Monoclinic SnTiMoS6 from first principles

The starting structure is that of SnS2 (P-3m1), with 1/3 of the Sn replaced by Ti and 1/3 of the Sn replaced by Mo in one ordered arrangement.

How was it computed?
We optimised the atoms and lattice with plane-wave rev-vdW-DF2 in VASP, keeping the symmetry.

Computing times, on virtual CPUs of a shared server
Method | k-points | One run
rev-vdW-DF2 (VASP) | 9×9×4 | 2.2 min on 6 CPUs
LAK (VASP) | 9×9×4 | 3 min on 6 CPUs
One run is the wall time to compute the 9-atom cell from scratch, at fixed geometry with those k-points, plus any analysis of its bands, orbitals and charges, which differs between methods.

A machine-learned potential finds that this structure, once disturbed, distorts and gains at least 24 meV per atom. The density of states is a broadened average over interpolated bands, and can be 20% or more from the value at the Fermi level itself. The formation energy's elemental references include the S8 molecule.

Where are the atoms?
{"space_group": "Cm (No. 8)", "abc_angstrom": [12.96, 3.412, 8.304], "angles": [90, 104.44, 90], "sites": [["S", "2a", 0.3702, 0, 0.9868], ["S", "2a", 0.2923, 0, 0.3443], ["S", "2a", 0.0177, 0, 0.3126], ["S", "2a", 0.9906, 0, 0.7118], ["S", "2a", 0.6861, 0, 0.6177], ["S", "2a", 0.6439, 0, 0.0266], ["Ti", "2a", 0.0087, 0, 0.0172], ["Mo", "2a", 0.6497, 0, 0.3154], ["Sn", "2a", 0.3408, 0, 0.6676]]}

What does the calculation predict?
Method | Formation energy (eV/atom) | Volume per atom (Å³) | Density of states at E_F (states/eV per atom)
rev-vdW-DF2 | −0.856 | 19.75 | 0.47

It has no band gap in rev-vdW-DF2, and the states at the Fermi level are mainly Mo d and S p. Local-orbital LDA in the program CP2K disagrees on the volume per atom, giving 18.27 Å³.